Relaxed structures: Ga4Al3Sb4As3

In Ga4Al3Sb4As3, every Ga atom was replaced by B or In. Each began in the structure of Ga4Al3Sb4As3, and the atoms and the lattice relaxed within its symmetry.

B4Al3Sb4As3 (Imm2), relaxed in PBEsol:
{"group": "Imm2", "cell": {"a": 3.753, "b": 3.816, "c": 39.082}, "sites": [["Al", "2a", 0, 0, 0.2664], ["Al", "2a", 0, 0, 0.4438], ["Al", "2a", 0, 0, 0.855], ["As", "2b", 0, 0.5, 0.106], ["As", "2b", 0, 0.5, 0.2281], ["As", "2b", 0, 0.5, 0.5503], ["B", "2a", 0, 0, 0.0218], ["B", "2a", 0, 0, 0.1338], ["B", "2a", 0, 0, 0.5778], ["B", "2a", 0, 0, 0.6992], ["Sb", "2b", 0, 0.5, 0.4002], ["Sb", "2b", 0, 0.5, 0.6667], ["Sb", "2b", 0, 0.5, 0.8115], ["Sb", "2b", 0, 0.5, 0.9895]]}

In4Al3Sb4As3 (Imm2), relaxed in PBEsol:
{"group": "Imm2", "cell": {"a": 4.372, "b": 4.384, "c": 42.979}, "sites": [["Al", "2a", 0, 0, 0.1446], ["Al", "2a", 0, 0, 0.5735], ["Al", "2a", 0, 0, 0.7153], ["As", "2b", 0, 0.5, 0.2448], ["As", "2b", 0, 0.5, 0.3943], ["As", "2b", 0, 0.5, 0.9637], ["In", "2a", 0, 0, 0.28], ["In", "2a", 0, 0, 0.4289], ["In", "2a", 0, 0, 0.8594], ["In", "2a", 0, 0, 0.9983], ["Sb", "2b", 0, 0.5, 0.1091], ["Sb", "2b", 0, 0.5, 0.5385], ["Sb", "2b", 0, 0.5, 0.68], ["Sb", "2b", 0, 0.5, 0.8198]]}

In4Al3Sb4As3 (Imm2), held on the lattice of Ga4Al3Sb4As3, relaxed in r2SCAN:
{"group": "Imm2", "cell": {"a": 4.218, "b": 4.221, "c": 41.501}, "sites": [["Al", "2a", 0, 0, 0.1447], ["Al", "2a", 0, 0, 0.5737], ["Al", "2a", 0, 0, 0.7154], ["As", "2b", 0, 0.5, 0.2442], ["As", "2b", 0, 0.5, 0.3943], ["As", "2b", 0, 0.5, 0.9637], ["In", "2a", 0, 0, 0.2795], ["In", "2a", 0, 0, 0.429], ["In", "2a", 0, 0, 0.8596], ["In", "2a", 0, 0, 0.9983], ["Sb", "2b", 0, 0.5, 0.1092], ["Sb", "2b", 0, 0.5, 0.5388], ["Sb", "2b", 0, 0.5, 0.6801], ["Sb", "2b", 0, 0.5, 0.8195]]}

In4Al3Sb4As3 (Imm2), held on the lattice of Ga4Al3Sb4As3, relaxed in PBEsol:
{"group": "Imm2", "cell": {"a": 4.212, "b": 4.213, "c": 41.32}, "sites": [["Al", "2b", 0, 0.5, 0.1448], ["Al", "2b", 0, 0.5, 0.5737], ["Al", "2b", 0, 0.5, 0.7155], ["As", "2a", 0, 0, 0.2443], ["As", "2a", 0, 0, 0.3943], ["As", "2a", 0, 0, 0.9636], ["In", "2b", 0, 0.5, 0.2795], ["In", "2b", 0, 0.5, 0.4289], ["In", "2b", 0, 0.5, 0.8595], ["In", "2b", 0, 0.5, 0.9983], ["Sb", "2a", 0, 0, 0.1092], ["Sb", "2a", 0, 0, 0.5387], ["Sb", "2a", 0, 0, 0.6802], ["Sb", "2a", 0, 0, 0.8195]]}
